Relaxed structures: ScGeSbTe4

The Sc and Ge atoms of ScGeSbTe4 were arranged in different patterns on the sites that they share. All patterns used one cell of 14 atoms with 4 of these sites, and the atoms and the lattice relaxed.

ScGeSbTe4 (F222), relaxed in PBE (VASP):
{"group": "F222", "cell": {"a": 8.52, "b": 8.526, "c": 11.95}, "sites": [["Ge", "4a", 0, 0, 0], ["Sb", "4d", 0.25, 0.25, 0.75], ["Sc", "4b", 0, 0, 0.5], ["Te", "8g", 0, 0, 0.257], ["Te", "8h", 0.25, 0.25, 0.0042]]}

ScGeSbTe4 (F222), relaxed in revPBE (SIESTA):
{"group": "F222", "cell": {"a": 8.653, "b": 8.656, "c": 12.096}, "sites": [["Ge", "4a", 0, 0, 0], ["Sb", "4d", 0.25, 0.25, 0.75], ["Sc", "4b", 0, 0, 0.5], ["Te", "8g", 0, 0, 0.2587], ["Te", "8h", 0.25, 0.25, 0.0043]]}

ScGeSbTe4 (Cccm), relaxed in MS2 (VASP):
{"group": "Cccm", "cell": {"a": 8.459, "b": 11.803, "c": 8.383}, "sites": [["Ge", "4a", 0, 0, 0.25], ["Sb", "4e", 0.25, 0.25, 0], ["Sc", "4b", 0, 0.5, 0.25], ["Te", "8h", 0, 0.2541, 0.25], ["Te", "8l", 0.2485, 0.4947, 0.5]]}

ScGeSbTe4 (Cccm), relaxed in revPBE (SIESTA):
{"group": "Cccm", "cell": {"a": 8.71, "b": 12.05, "c": 8.625}, "sites": [["Ge", "4a", 0, 0, 0.25], ["Sb", "4e", 0.25, 0.25, 0], ["Sc", "4b", 0, 0.5, 0.25], ["Te", "8h", 0, 0.2569, 0.25], ["Te", "8l", 0.2448, 0.4938, 0.5]]}

ScGeSbTe4 (Cmme), unstable to distortion according to a learned potential, relaxed in MS2 (VASP):
{"group": "Cmme", "cell": {"a": 8.356, "b": 11.718, "c": 8.492}, "sites": [["Ge", "4b", 0.25, 0, 0.5], ["Sb", "4g", 0, 0.25, 0.2546], ["Sc", "4a", 0.25, 0, 0], ["Te", "4e", 0.25, 0.25, 0], ["Te", "4f", 0.25, 0.25, 0.5], ["Te", "8m", 0, 0.0076, 0.7528]]}

ScGeSbTe4 (Cmme), unstable to distortion according to a learned potential, relaxed in revPBE (SIESTA):
{"group": "Cmme", "cell": {"a": 8.583, "b": 12.034, "c": 8.749}, "sites": [["Ge", "4b", 0.25, 0, 0.5], ["Sb", "4g", 0, 0.25, 0.2529], ["Sc", "4a", 0.25, 0, 0], ["Te", "4e", 0.25, 0.25, 0], ["Te", "4f", 0.25, 0.25, 0.5], ["Te", "8m", 0, 0.0073, 0.7583]]}
